Crystal record: Co4Pt3Pd (Cmmm)

The starting structure is that of CoPt (P4/mmm), with 1/4 of the Pt replaced by Pd in one ordered arrangement.

We optimised the atoms and lattice with plane-wave PBEsol in VASP, keeping the symmetry. We then ran TPSS (VASP) on the result. For comparison we relaxed it with the machine-learned potential MACE-MPA-0.

Computing times, on virtual CPUs of a shared server
Method | k-points | Work | Runs | Total CPU time
PBEsol (VASP) | 4×4×4 to 7×7×14 | 3 cells of 8 to 32 atoms, relaxed | 24 | 13 h
TPSS (VASP) | 6×6×6 or 7×7×14 | 2 cells of 8 to 16 atoms, fixed geometry | 8 | 15 h
MACE-MPA-0 | n/a | 3 cells of 8 to 32 atoms, relaxed, some with phonons and elastic constants | 47 | 0.5 min
This crystal was computed as one of a series. A total includes any relaxation, mostly from another method's geometry, and further runs for band edges, spin states, other properties or references, whose cells and meshes can differ.

The density of states is a broadened average over interpolated bands, and can be 20% or more from the value at the Fermi level itself. Bulk Co4Pt3Pd was computed with parallel spins. At its relaxed geometry under PBEsol, one antiparallel start ends about 145 meV per magnetic atom higher, and no other order was tried.

Property | Method and value
Bulk modulus (GPa) | MACE-MPA-0 gives 215
Density of states within 0.4 eV of E_F (states/eV per atom) | PBEsol gives 1.20, TPSS gives 1.06

At 0 K, MACE-MPA-0 finds it unstable, with imaginary vibration in a supercell of 32 atoms (down to 28i cm⁻¹).

The crystal is orthorhombic (Cmmm). Its primitive cell in fractional coordinates:
a, b, c = 7.791, 7.791, 2.648 Å; α, β, γ = 90°, 90°, 140.23°
Co 0.6292 0.8791 0
Co 0.1209 0.3708 0
Co 0.3708 0.1209 0
Co 0.8791 0.6292 0
Pd 0.5 0.5 0.5
Pt 0 0 0.5
Pt 0.2516 0.7484 0.5
Pt 0.7484 0.2516 0.5